Relaxed structures: ZrTi3Si2Ge2

In ZrTi3Si2Ge2 at 12 GPa, every Ti atom was replaced by Nb, Mo or Hf. Each began in the structure of ZrTi3Si2Ge2, and the atoms and the lattice relaxed at 12 GPa within its symmetry.

ZrTi3Si2Ge2 (Pmmm), at 12 GPa, relaxed in PBE (VASP):
{"group": "Pmmm", "cell": {"a": 3.678, "b": 4.292, "c": 7.556}, "sites": [["Ge", "2t", 0.5, 0.5, 0.2397], ["Si", "2q", 0, 0, 0.2435], ["Ti", "1b", 0.5, 0, 0], ["Ti", "1d", 0.5, 0, 0.5], ["Ti", "1e", 0, 0.5, 0], ["Zr", "1g", 0, 0.5, 0.5]]}

ZrNb3Si2Ge2 (Pmm2), at 12 GPa, relaxed in PBE (VASP):
{"group": "Pmm2", "cell": {"a": 3.597, "b": 7.585, "c": 4.641}, "sites": [["Ge", "2h", 0.5, 0.2451, 0.0507], ["Nb", "1a", 0, 0, 0.0508], ["Nb", "1c", 0.5, 0, 0.5508], ["Nb", "1d", 0.5, 0.5, 0.5509], ["Si", "2g", 0, 0.2475, 0.5506], ["Zr", "1b", 0, 0.5, 0.0509]]}

ZrMo3Si2Ge2 (Pmm2), at 12 GPa, relaxed in PBE (VASP):
{"group": "Pmm2", "cell": {"a": 3.079, "b": 7.778, "c": 5.078}, "sites": [["Ge", "2h", 0.5, 0.236, 0.9635], ["Mo", "1a", 0, 0, 0.1385], ["Mo", "1c", 0.5, 0, 0.6213], ["Mo", "1d", 0.5, 0.5, 0.6224], ["Si", "2g", 0, 0.2461, 0.4843], ["Zr", "1b", 0, 0.5, 0.1281]]}

ZrHf3Si2Ge2 (Pmm2), at 12 GPa, relaxed in PBE (VASP):
{"group": "Pmm2", "cell": {"a": 3.85, "b": 7.554, "c": 4.627}, "sites": [["Ge", "2h", 0.5, 0.2489, 0.0509], ["Hf", "1a", 0, 0, 0.0547], ["Hf", "1c", 0.5, 0, 0.5544], ["Hf", "1d", 0.5, 0.5, 0.5474], ["Si", "2g", 0, 0.249, 0.5504], ["Zr", "1b", 0, 0.5, 0.047]]}
